Relaxed structures: YGaAl6N8

One point defect at a time was put into YGaAl6N8: N vacancy (site 7 of 8); Ga-on-Al antisite (site 1 of 6). The perfect cell has 32 atoms. Its lattice was held, and the atoms relaxed.

A neutral N vacancy (site 7 of 8) in YGaAl6N8 (Pm), 32-atom cell, relaxed in PBEsol (VASP):
31
Lattice="-6.3848 0 0 -3.1924 -0.0128 5.5481 3.1924 10.2952 -0.0082" pbc="T T T"
N -1.596 6.883 0.741
Al -4.789 0.19 0.815
N 1.596 6.899 0.751
Al -1.596 0.166 0.882
N -1.596 2.055 0.901
Al -4.789 5.048 0.919
Al -1.596 5.023 0.903
Y -3.185 7.738 1.824
Y -0.008 7.738 1.824
N -3.168 9.994 1.792
N -0.025 9.994 1.792
Ga -6.304 2.562 1.871
Ga -3.273 2.562 1.871
N -3.191 4.572 1.889
N -0.001 4.572 1.889
Al -6.375 0.038 3.701
Al -3.202 0.038 3.701
N -6.376 1.934 3.787
N -3.201 1.934 3.787
Al -6.388 5.074 3.758
Al -3.189 5.074 3.758
N -6.396 6.98 3.858
N -3.181 6.98 3.858
Al -7.981 2.523 4.606
Al -4.789 2.579 4.633
N -1.596 4.413 4.649
N -4.789 4.458 4.613
Al -4.789 7.62 4.612
Al -1.596 7.646 4.628
N -4.789 9.609 4.551
N -1.596 9.639 4.605

A neutral Ga-on-Al antisite (site 1 of 6) in YGaAl6N8 (Pm), 32-atom cell, relaxed in PBEsol (VASP):
32
Lattice="-6.3848 0 0 -3.1924 -0.0128 5.5481 3.1924 10.2952 -0.0082" pbc="T T T"
N 1.596 6.88 0.744
N -1.596 6.863 0.757
Al -4.789 0.144 0.91
Al -1.596 0.134 0.905
N -4.789 2.03 0.877
N -1.596 2.025 0.874
Al -4.789 5.029 0.886
Al -1.596 5.018 0.886
Y -3.191 7.716 1.822
Y -0.001 7.716 1.822
N -3.191 9.953 1.833
N -0.001 9.953 1.833
Ga -6.384 2.577 1.87
Ga -3.193 2.577 1.87
N -3.193 4.555 1.871
N 0.001 4.555 1.871
Al -6.378 0.05 3.714
Al -3.199 0.05 3.714
Al -6.388 5.075 3.738
Al -3.189 5.075 3.738
N -6.382 1.956 3.756
N -3.196 1.956 3.756
N -6.419 6.973 3.847
N -3.158 6.973 3.847
Al -7.981 2.569 4.612
Al -4.789 2.577 4.611
N -1.596 4.447 4.601
N -4.789 4.456 4.597
Al -1.596 7.649 4.632
Ga -4.789 7.675 4.61
N -1.596 9.647 4.621
N -4.789 9.711 4.619
